Relaxed structures: Zn2SSe

The amount of Sb in Zn2SSe was varied, by putting it in place of one Se atom (site 2 of 4) in cells of 48 and 16 atoms. In each cell the atoms and the lattice relaxed.

Zn2SSe (P3m1), relaxed in r2SCAN (VASP):
{"group": "P3m1", "cell": {"a": 3.905, "c": 25.583}, "sites": [["S", "1a", 0, 0, 0.2154], ["S", "1c", "2/3", "1/3", 0.0952], ["S", "1c", "2/3", "1/3", 0.5952], ["S", "1c", "2/3", "1/3", 0.8453], ["Se", "1a", 0, 0, 0.7197], ["Se", "1b", "1/3", "2/3", 0.4696], ["Se", "1b", "1/3", "2/3", 0.9697], ["Se", "1c", "2/3", "1/3", 0.3395], ["Zn", "1a", 0, 0, 0.1238], ["Zn", "1a", 0, 0, 0.6235], ["Zn", "1b", "1/3", "2/3", 0.3738], ["Zn", "1b", "1/3", "2/3", 0.8735], ["Zn", "1c", "2/3", "1/3", 0.0041], ["Zn", "1c", "2/3", "1/3", 0.2435], ["Zn", "1c", "2/3", "1/3", 0.5041], ["Zn", "1c", "2/3", "1/3", 0.7542]]}

Zn2SSe (P3m1), relaxed in RPBE (GPAW):
{"group": "P3m1", "cell": {"a": 3.999, "c": 26.193}, "sites": [["S", "1a", 0, 0, 0.2153], ["S", "1c", "2/3", "1/3", 0.0951], ["S", "1c", "2/3", "1/3", 0.5951], ["S", "1c", "2/3", "1/3", 0.8451], ["Se", "1a", 0, 0, 0.7197], ["Se", "1b", "1/3", "2/3", 0.4696], ["Se", "1b", "1/3", "2/3", 0.9697], ["Se", "1c", "2/3", "1/3", 0.3396], ["Zn", "1a", 0, 0, 0.1239], ["Zn", "1a", 0, 0, 0.6236], ["Zn", "1b", "1/3", "2/3", 0.3738], ["Zn", "1b", "1/3", "2/3", 0.8736], ["Zn", "1c", "2/3", "1/3", 0.0041], ["Zn", "1c", "2/3", "1/3", 0.2437], ["Zn", "1c", "2/3", "1/3", 0.504], ["Zn", "1c", "2/3", "1/3", 0.7541]]}

Sb substituting for Se (site 2 of 4) in Zn2SSe (P3m1), 8.33% Sb, relaxed in r2SCAN (VASP):
{"group": "P31m", "cell": {"a": 6.768, "c": 25.796}, "sites": [["S", "1a", 0, 0, 0.0936], ["S", "1a", 0, 0, 0.5958], ["S", "1a", 0, 0, 0.8452], ["S", "2b", "1/3", "2/3", 0.0923], ["S", "2b", "1/3", "2/3", 0.5981], ["S", "2b", "1/3", "2/3", 0.845], ["S", "3c", 0, 0.3374, 0.2119], ["Sb", "1a", 0, 0, 0.338], ["Se", "2b", "1/3", "2/3", 0.3389], ["Se", "3c", 0, 0.3327, 0.7207], ["Se", "3c", 0, 0.6622, 0.4726], ["Se", "3c", 0, 0.6675, 0.9684], ["Zn", "1a", 0, 0, 0.0034], ["Zn", "1a", 0, 0, 0.2392], ["Zn", "1a", 0, 0, 0.5048], ["Zn", "1a", 0, 0, 0.7552], ["Zn", "2b", "1/3", "2/3", 0.0022], ["Zn", "2b", "1/3", "2/3", 0.2408], ["Zn", "2b", "1/3", "2/3", 0.5083], ["Zn", "2b", "1/3", "2/3", 0.7548], ["Zn", "3c", 0, 0.3311, 0.6255], ["Zn", "3c", 0, 0.336, 0.1211], ["Zn", "3c", 0, 0.655, 0.3779], ["Zn", "3c", 0, 0.6667, 0.8732]]}

Sb substituting for Se (site 2 of 4) in Zn2SSe (P3m1), 8.33% Sb, relaxed in PBEsol (VASP):
{"group": "P31m", "cell": {"a": 6.728, "c": 25.684}, "sites": [["S", "1a", 0, 0, 0.0939], ["S", "1a", 0, 0, 0.5958], ["S", "1a", 0, 0, 0.8452], ["S", "2b", "1/3", "2/3", 0.0925], ["S", "2b", "1/3", "2/3", 0.598], ["S", "2b", "1/3", "2/3", 0.8451], ["S", "3c", 0, 0.3374, 0.212], ["Sb", "1a", 0, 0, 0.3374], ["Se", "2b", "1/3", "2/3", 0.3388], ["Se", "3c", 0, 0.3328, 0.7205], ["Se", "3c", 0, 0.6624, 0.4724], ["Se", "3c", 0, 0.6675, 0.9683], ["Zn", "1a", 0, 0, 0.0037], ["Zn", "1a", 0, 0, 0.2387], ["Zn", "1a", 0, 0, 0.505], ["Zn", "1a", 0, 0, 0.7553], ["Zn", "2b", "1/3", "2/3", 0.0025], ["Zn", "2b", "1/3", "2/3", 0.2412], ["Zn", "2b", "1/3", "2/3", 0.5083], ["Zn", "2b", "1/3", "2/3", 0.7549], ["Zn", "3c", 0, 0.3314, 0.6253], ["Zn", "3c", 0, 0.336, 0.1213], ["Zn", "3c", 0, 0.6559, 0.3779], ["Zn", "3c", 0, 0.6667, 0.8732]]}

Sb substituting for Se (site 2 of 4) in Zn2SSe (P3m1), 25% Sb, relaxed in r2SCAN (VASP):
16
Lattice="3.8946 0 0 -1.9473 3.3728 0 0 0 26.2882" pbc="T T T"
Zn 0 2.249 0.007
S 0 2.249 2.327
Zn 1.947 1.124 3.073
S 1.947 1.124 5.407
Zn 0 2.249 6.171
Sb 0 2.249 8.82
Zn 0 0 10.152
Se 0 0 12.568
Zn 0 2.249 13.468
S 0 2.249 15.79
Zn 1.947 1.124 16.532
Se 1.947 1.124 18.983
Zn 0 2.249 19.884
S 0 2.249 22.206
Zn 0 0 22.948
Se 0 0 25.397

Sb substituting for Se (site 2 of 4) in Zn2SSe (P3m1), 25% Sb, relaxed in PBEsol (VASP):
16
Lattice="3.871 0 0 -1.9355 3.3524 0 0 0 26.1789" pbc="T T T"
Zn 0 2.235 0.008
S 0 2.235 2.316
Zn 1.936 1.117 3.056
S 1.936 1.117 5.382
Zn 0 2.235 6.137
Sb 0 2.235 8.772
Zn 0 0 10.115
Se 0 0 12.52
Zn 0 2.235 13.424
S 0 2.235 15.733
Zn 1.936 1.117 16.466
Se 1.936 1.117 18.906
Zn 0 2.235 19.806
S 0 2.235 22.114
Zn 0 0 22.847
Se 0 0 25.287

Sb substituting for Se (site 2 of 4) in Zn2SSe (P3m1), 25% Sb, relaxed in RPBE (GPAW):
16
Lattice="3.9893 0 0 -1.9947 3.4549 0 0 0 26.8836" pbc="T T T"
Zn 0 2.303 0.002
S 0 2.303 2.378
Zn 1.995 1.152 3.143
S 1.995 1.152 5.531
Zn 0 2.303 6.31
Sb 0 2.303 9.021
Zn 0 0 10.379
Se 0 0 12.858
Zn 0 2.303 13.773
S 0 2.303 16.15
Zn 1.995 1.152 16.91
Se 1.995 1.152 19.418
Zn 0 2.303 20.33
S 0 2.303 22.706
Zn 0 0 23.466
Se 0 0 25.974
